Relaxed structures: NbW2CN2

In NbW2CN2, every Nb atom was replaced by Ti or Ta. Each began in the structure of NbW2CN2, and the atoms and the lattice relaxed within its symmetry.

NbW2CN2 (Cm), relaxed in r2SCAN (our DFT code):
{"group": "Cm", "cell": {"a": 7.601, "b": 2.911, "c": 5.803, "beta": 102.19}, "sites": [["C", "2a", 0.2788, 0.5, 0.4398], ["N", "2a", 0.1076, 0, 0.7771], ["N", "2a", 0.4467, 0, 0.116], ["Nb", "2a", 0.3326, 0.5, 0.8327], ["W", "2a", 0.0003, 0.5, 0.4978], ["W", "2a", 0.1674, 0, 0.17]]}

NbW2CN2 (Cm), relaxed in BEEF-vdW (VASP):
{"group": "Cm", "cell": {"a": 7.641, "b": 2.925, "c": 5.834, "beta": 102.08}, "sites": [["C", "2a", 0.2787, 0.5, 0.4402], ["N", "2a", 0.108, 0, 0.7773], ["N", "2a", 0.4463, 0, 0.1152], ["Nb", "2a", 0.3326, 0.5, 0.8325], ["W", "2a", 0.0002, 0.5, 0.4979], ["W", "2a", 0.1675, 0, 0.1703]]}

NbW2CN2 (Cm), relaxed in r2SCAN+D3(BJ)-ATM (our DFT code):
{"group": "Cm", "cell": {"a": 7.589, "b": 2.906, "c": 5.793, "beta": 102.18}, "sites": [["C", "2a", 0.2788, 0.5, 0.4398], ["N", "2a", 0.1076, 0, 0.7771], ["N", "2a", 0.4467, 0, 0.1159], ["Nb", "2a", 0.3325, 0.5, 0.8327], ["W", "2a", 0.0003, 0.5, 0.4978], ["W", "2a", 0.1674, 0, 0.1699]]}

NbW2CN2 (Cm), relaxed in HSE06 (our DFT code):
{"group": "Cm", "cell": {"a": 7.56, "b": 2.898, "c": 5.775, "beta": 102.28}, "sites": [["C", "2a", 0.2788, 0.5, 0.4402], ["N", "2a", 0.1078, 0, 0.7772], ["N", "2a", 0.4466, 0, 0.1155], ["Nb", "2a", 0.3326, 0.5, 0.8328], ["W", "2a", 0.0004, 0.5, 0.4981], ["W", "2a", 0.1672, 0, 0.1695]]}

NbW2CN2 (Cm), relaxed in HSEsol (our DFT code):
{"group": "Cm", "cell": {"a": 7.523, "b": 2.883, "c": 5.745, "beta": 102.27}, "sites": [["C", "2a", 0.2789, 0.5, 0.4401], ["N", "2a", 0.1078, 0, 0.7771], ["N", "2a", 0.4465, 0, 0.1156], ["Nb", "2a", 0.3326, 0.5, 0.833], ["W", "2a", 0.0005, 0.5, 0.4982], ["W", "2a", 0.1671, 0, 0.1692]]}

NbW2CN2 (Cm), relaxed in LDA (SIESTA):
{"group": "Cm", "cell": {"a": 7.531, "b": 2.884, "c": 5.749, "beta": 102.17}, "sites": [["C", "2a", 0.2787, 0.5, 0.4399], ["N", "2a", 0.1079, 0, 0.7768], ["N", "2a", 0.4464, 0, 0.1159], ["Nb", "2a", 0.3326, 0.5, 0.8333], ["W", "2a", 0.0006, 0.5, 0.4984], ["W", "2a", 0.1671, 0, 0.169]]}

TiW2CN2 (Cm), relaxed in PBEsol (our DFT code):
{"group": "Cm", "cell": {"a": 7.465, "b": 2.86, "c": 5.689, "beta": 102.3}, "sites": [["C", "2a", 0.2776, 0.5, 0.4408], ["N", "2a", 0.1082, 0, 0.7785], ["N", "2a", 0.4466, 0, 0.1136], ["Ti", "2a", 0.3333, 0.5, 0.8321], ["W", "2a", 0.0019, 0.5, 0.5033], ["W", "2a", 0.1657, 0, 0.1651]]}

TiW2CN2 (Cm), relaxed in BEEF-vdW (VASP):
{"group": "Cm", "cell": {"a": 7.544, "b": 2.888, "c": 5.751, "beta": 102.27}, "sites": [["C", "2a", 0.2774, 0.5, 0.4406], ["N", "2a", 0.1082, 0, 0.7785], ["N", "2a", 0.4468, 0, 0.1136], ["Ti", "2a", 0.3332, 0.5, 0.8313], ["W", "2a", 0.0017, 0.5, 0.5031], ["W", "2a", 0.166, 0, 0.1661]]}

TiW2CN2 (Cm), relaxed in HSE06 (our DFT code):
{"group": "Cm", "cell": {"a": 7.464, "b": 2.86, "c": 5.69, "beta": 102.33}, "sites": [["C", "2a", 0.2771, 0.5, 0.4405], ["N", "2a", 0.1083, 0, 0.7785], ["N", "2a", 0.447, 0, 0.1143], ["Ti", "2a", 0.3334, 0.5, 0.831], ["W", "2a", 0.0017, 0.5, 0.5034], ["W", "2a", 0.1659, 0, 0.1657]]}

TiW2CN2 (Cm), relaxed in HSEsol (our DFT code):
{"group": "Cm", "cell": {"a": 7.426, "b": 2.845, "c": 5.659, "beta": 102.31}, "sites": [["C", "2a", 0.2772, 0.5, 0.4406], ["N", "2a", 0.1084, 0, 0.7785], ["N", "2a", 0.4468, 0, 0.1141], ["Ti", "2a", 0.3334, 0.5, 0.8313], ["W", "2a", 0.0018, 0.5, 0.5035], ["W", "2a", 0.1658, 0, 0.1653]]}

TaW2CN2 (Cm), relaxed in r2SCAN (our DFT code):
{"group": "Cm", "cell": {"a": 7.592, "b": 2.91, "c": 5.798, "beta": 102.02}, "sites": [["C", "2a", 0.2789, 0.5, 0.4416], ["N", "2a", 0.1094, 0, 0.7794], ["N", "2a", 0.4447, 0, 0.1116], ["Ta", "2a", 0.3329, 0.5, 0.8325], ["W", "2a", 0, 0.5, 0.4975], ["W", "2a", 0.1674, 0, 0.1707]]}

TaW2CN2 (Cm), relaxed in PBEsol (our DFT code):
{"group": "Cm", "cell": {"a": 7.562, "b": 2.897, "c": 5.773, "beta": 102.01}, "sites": [["C", "2a", 0.2789, 0.5, 0.4415], ["N", "2a", 0.1094, 0, 0.7789], ["N", "2a", 0.4446, 0, 0.1122], ["Ta", "2a", 0.3329, 0.5, 0.8329], ["W", "2a", 0.0003, 0.5, 0.4977], ["W", "2a", 0.1671, 0, 0.1701]]}

TaW2CN2 (Cm), relaxed in BEEF-vdW (VASP):
{"group": "Cm", "cell": {"a": 7.639, "b": 2.926, "c": 5.835, "beta": 101.89}, "sites": [["C", "2a", 0.2788, 0.5, 0.4417], ["N", "2a", 0.1096, 0, 0.7795], ["N", "2a", 0.4445, 0, 0.1113], ["Ta", "2a", 0.3329, 0.5, 0.8322], ["W", "2a", 0.1676, 0, 0.1713], ["W", "2a", 0.4999, 0, 0.4973]]}

TaW2CN2 (Cm), relaxed in r2SCAN+D3(BJ)-ATM (our DFT code):
{"group": "Cm", "cell": {"a": 7.581, "b": 2.906, "c": 5.788, "beta": 102.0}, "sites": [["C", "2a", 0.279, 0.5, 0.4416], ["N", "2a", 0.1094, 0, 0.7794], ["N", "2a", 0.4446, 0, 0.1116], ["Ta", "2a", 0.3329, 0.5, 0.8325], ["W", "2a", 0.0001, 0.5, 0.4975], ["W", "2a", 0.1674, 0, 0.1707]]}

TaW2CN2 (Cm), relaxed in HSE06 (our DFT code):
{"group": "Cm", "cell": {"a": 7.561, "b": 2.9, "c": 5.776, "beta": 102.12}, "sites": [["C", "2a", 0.279, 0.5, 0.4416], ["N", "2a", 0.1092, 0, 0.779], ["N", "2a", 0.4449, 0, 0.1121], ["Ta", "2a", 0.3328, 0.5, 0.8326], ["W", "2a", 0.0002, 0.5, 0.4976], ["W", "2a", 0.1671, 0, 0.1705]]}

TaW2CN2 (Cm), relaxed in HSEsol (our DFT code):
{"group": "Cm", "cell": {"a": 7.524, "b": 2.885, "c": 5.745, "beta": 102.13}, "sites": [["C", "2a", 0.279, 0.5, 0.4415], ["N", "2a", 0.1091, 0, 0.7789], ["N", "2a", 0.4449, 0, 0.1123], ["Ta", "2a", 0.3328, 0.5, 0.8328], ["W", "2a", 0.0004, 0.5, 0.4977], ["W", "2a", 0.1671, 0, 0.1701]]}

TaW2CN2 (Cm), relaxed in LDA (SIESTA):
{"group": "Cm", "cell": {"a": 7.52, "b": 2.881, "c": 5.741, "beta": 102.02}, "sites": [["C", "2a", 0.2789, 0.5, 0.4418], ["N", "2a", 0.1095, 0, 0.7791], ["N", "2a", 0.4445, 0, 0.1116], ["Ta", "2a", 0.3329, 0.5, 0.833], ["W", "2a", 0.0004, 0.5, 0.4981], ["W", "2a", 0.1671, 0, 0.1698]]}
